Relaxed structures: SrCu2Sb2

The amount of Au in SrCu2Sb2 was varied, by putting it in place of one Cu atom (5-fold site) in cells of 20 and 10 atoms. In each cell the atoms and the lattice relaxed.

SrCu2Sb2 (P4/nmm), relaxed in LDA (GPAW):
{"group": "P4/nmm", "origin": 2, "cell": {"a": 4.473, "c": 10.487}, "sites": [["Cu", "2a", 0.25, 0.75, 0], ["Cu", "2c", 0.25, 0.25, 0.3671], ["Sb", "2b", 0.25, 0.75, 0.5], ["Sb", "2c", 0.25, 0.25, 0.128], ["Sr", "2c", 0.25, 0.25, 0.7638]]}

Au substituting for Cu (5-fold site) in SrCu2Sb2 (P4/nmm), 12.5% Au, relaxed in PBE (Quantum ESPRESSO):
{"group": "I4mm", "cell": {"a": 6.488, "c": 22.2}, "sites": [["Au", "2a", 0, 0, 0.0756], ["Cu", "2a", 0, 0, 0.5645], ["Cu", "4b", 0, 0.5, 0.4311], ["Cu", "8c", 0.2348, 0.2348, 0.7511], ["Sb", "2a", 0, 0, 0.1964], ["Sb", "2a", 0, 0, 0.6807], ["Sb", "4b", 0, 0.5, 0.3147], ["Sb", "8c", 0.2463, 0.2463, 0.497], ["Sr", "2a", 0, 0, 0.3655], ["Sr", "2a", 0, 0, 0.8703], ["Sr", "4b", 0, 0.5, 0.1314]]}

Au substituting for Cu (5-fold site) in SrCu2Sb2 (P4/nmm), 25% Au, relaxed in PBE (Quantum ESPRESSO):
10
Lattice="4.5847 0.0002 0 0.0002 4.5847 0 0 0 11.3248" pbc="T T T"
Cu 0 0 0.047
Cu 2.292 2.292 0.047
Sb 0 2.292 1.471
Sr 2.292 0 2.619
Cu 0 2.292 4.055
Sb 0 0 5.527
Sb 2.292 2.292 5.527
Au 2.292 0 7.329
Sr 0 2.292 8.671
Sb 2.292 0 10.007

Au substituting for Cu (5-fold site) in SrCu2Sb2 (P4/nmm), 25% Au, relaxed in LDA (GPAW):
10
Lattice="4.4813 0 0 0 4.4813 0 0 0 10.9158" pbc="T T T"
Cu 0 0 0.05
Cu 2.241 2.241 0.05
Sb 0 2.241 1.412
Sr 2.241 0 2.518
Cu 0 2.241 3.927
Sb 0 0 5.319
Sb 2.241 2.241 5.319
Au 2.241 0 7.046
Sr 0 2.241 8.358
Sb 2.241 0 9.665

Au substituting for Cu (5-fold site) in SrCu2Sb2 (P4/nmm), 25% Au, relaxed in r2SCAN (VASP):
10
Lattice="4.5663 0 0 0 4.5663 0 0 0 11.212" pbc="T T T"
Cu 0 0 0.044
Cu 2.283 2.283 0.044
Sb 0 2.283 1.46
Sr 2.283 0 2.602
Cu 0 2.283 4.036
Sb 0 0 5.475
Sb 2.283 2.283 5.475
Au 2.283 0 7.248
Sr 0 2.283 8.559
Sb 2.283 0 9.905
